Relaxed structures: As2Te3

Sheets with different numbers of (100) layers were taken from layered As2Te3, stacked as in the bulk. Each sheet stands free in vacuum, and its atoms and in-plane lattice relaxed.

As2Te3 (C2/m), relaxed in PBE+D3(BJ) (GPAW):
{"group": "C2/m", "cell": {"a": 14.022, "b": 4.027, "c": 9.692, "beta": 96.3}, "sites": [["As", "4i", 0.1132, 0.5, 0.4488], ["As", "4i", 0.1995, 0, 0.1412], ["Te", "4i", 0.0264, 0, 0.2839], ["Te", "4i", 0.1215, 0.5, 0.9598], ["Te", "4i", 0.2181, 0, 0.6584]]}

As2Te3 (C2/m), relaxed in LDA (our DFT code):
{"group": "C2/m", "cell": {"a": 13.951, "b": 4.008, "c": 9.648, "beta": 96.4}, "sites": [["As", "4i", 0.1135, 0.5, 0.448], ["As", "4i", 0.1999, 0, 0.1415], ["Te", "4i", 0.027, 0, 0.2838], ["Te", "4i", 0.1222, 0.5, 0.9604], ["Te", "4i", 0.2181, 0, 0.6583]]}

A sheet of As2Te3 (C2/m), 1 layer, relaxed in PBE+D3(BJ) (GPAW):
10
Lattice="9.9092 0 0 0 3.9844 0 0 0 19.2329" pbc="T T F"
Te 7.155 0 6.575
Te 0.545 1.992 7.809
As 5.738 1.992 7.832
As 8.844 0 8.946
Te 3.638 0 9.094
Te 7.052 1.992 10.139
As 1.846 1.992 10.287
Te 0.236 0 11.424
As 4.952 0 11.401
Te 3.535 1.992 12.658

A sheet of As2Te3 (C2/m), 2 layers, relaxed in PBE+D3(BJ) (GPAW):
20
Lattice="9.7661 0 0 0 3.9957 0 0 0 26.2278" pbc="T T F"
Te 7.078 0 6.495
As 5.644 1.998 7.718
Te 0.609 1.998 7.789
As 8.749 0 8.889
Te 3.655 0 9.147
Te 6.923 1.998 10.058
As 1.863 1.998 10.306
Te 0.211 0 11.398
As 4.999 0 11.45
Te 3.537 1.998 12.691
Te 7.768 1.998 13.536
Te 1.328 0 14.83
As 6.306 0 14.777
As 9.442 1.998 15.922
Te 4.382 1.998 16.17
Te 7.65 0 17.081
As 2.556 0 17.338
Te 0.93 1.998 18.439
As 5.661 1.998 18.51
Te 4.227 0 19.733

A sheet of As2Te3 (C2/m), 3 layers, relaxed in PBE+D3(BJ) (GPAW):
30
Lattice="9.7512 0 0 0 4.003 0 0 0 33.2228" pbc="T T F"
Te 7.055 0 6.499
As 5.622 2.002 7.719
Te 0.598 2.002 7.794
As 8.725 0 8.894
Te 3.642 0 9.155
Te 6.901 2.002 10.062
As 1.856 2.002 10.309
Te 0.206 0 11.402
As 4.988 0 11.459
Te 3.524 2.002 12.697
Te 7.786 2.002 13.5
As 6.318 0 14.722
Te 1.346 0 14.817
As 9.451 2.002 15.908
Te 4.428 2.002 16.161
Te 7.628 0 17.062
As 2.605 0 17.315
Te 0.959 2.002 18.406
As 5.737 2.002 18.501
Te 4.27 0 19.722
Te 8.532 0 20.526
Te 2.098 2.002 21.821
As 7.067 2.002 21.764
As 0.449 0 22.913
Te 5.155 0 23.161
Te 8.414 2.002 24.068
As 3.331 2.002 24.329
Te 1.707 0 25.429
As 6.434 0 25.504
Te 5 2.002 26.724

A sheet of As2Te3 (C2/m), 3 layers, relaxed in LDA (our DFT code):
30
Lattice="9.7197 0 0 0 3.9739 0 0 0 33.2228" pbc="T T F"
Te 7.039 0 6.598
As 5.62 1.987 7.797
Te 0.57 1.987 7.865
As 8.689 0 8.953
Te 3.636 0 9.183
Te 6.888 1.987 10.118
As 1.857 1.987 10.328
Te 0.23 0 11.423
As 4.963 0 11.476
Te 3.515 1.987 12.706
Te 7.763 1.987 13.53
As 6.306 0 14.739
Te 1.331 0 14.836
As 9.418 1.987 15.92
Te 4.415 1.987 16.159
Te 7.602 0 17.064
As 2.599 0 17.303
Te 0.966 1.987 18.387
As 5.711 1.987 18.484
Te 4.254 0 19.693
Te 8.502 0 20.517
As 7.054 1.987 21.747
Te 2.068 1.987 21.8
As 0.44 0 22.895
Te 5.129 0 23.105
Te 8.381 1.987 24.04
As 3.328 1.987 24.27
Te 1.727 0 25.358
As 6.397 0 25.426
Te 4.978 1.987 26.624
